Relaxed structures: Co3Pt2Cu

In Co3Pt2Cu, every Pt atom was replaced by Ni or Ag. Each began in the structure of Co3Pt2Cu, and the atoms and the lattice relaxed within its symmetry.

Co3Ni2Cu (C2/m), spin-polarized, relaxed in PBEsol (VASP):
{"group": "C2/m", "cell": {"a": 8.146, "b": 2.455, "c": 6.971, "beta": 115.09}, "sites": [["Co", "2c", 0, 0, 0.5], ["Co", "4i", 0.1704, 0.5, 0.3417], ["Cu", "2a", 0, 0, 0], ["Ni", "4i", 0.1673, 0.5, 0.8295]]}

Co3Ag2Cu (C2/m), spin-polarized, relaxed in r2SCAN (VASP):
{"group": "C2/m", "cell": {"a": 8.673, "b": 2.737, "c": 7.29, "beta": 112.01}, "sites": [["Ag", "4i", 0.1704, 0.5, 0.8222], ["Co", "2c", 0, 0, 0.5], ["Co", "4i", 0.1641, 0.5, 0.369], ["Cu", "2a", 0, 0, 0]]}

Co3Ag2Cu (C2/m), held on the lattice of Co3Pt2Cu, spin-polarized, relaxed in r2SCAN (VASP):
{"group": "C2/m", "cell": {"a": 8.459, "b": 2.671, "c": 7.326, "beta": 113.11}, "sites": [["Ag", "4i", 0.1693, 0.5, 0.8228], ["Co", "2c", 0, 0, 0.5], ["Co", "4i", 0.1657, 0.5, 0.3655], ["Cu", "2a", 0, 0, 0]]}

Co3Ag2Cu (C2/m), held on the lattice of Co3Pt2Cu, spin-polarized, relaxed in PBEsol (VASP):
{"group": "C2/m", "cell": {"a": 8.409, "b": 2.644, "c": 7.27, "beta": 113.73}, "sites": [["Ag", "4i", 0.1678, 0.5, 0.8221], ["Co", "2c", 0, 0, 0.5], ["Co", "4i", 0.1675, 0.5, 0.363], ["Cu", "2a", 0, 0, 0]]}
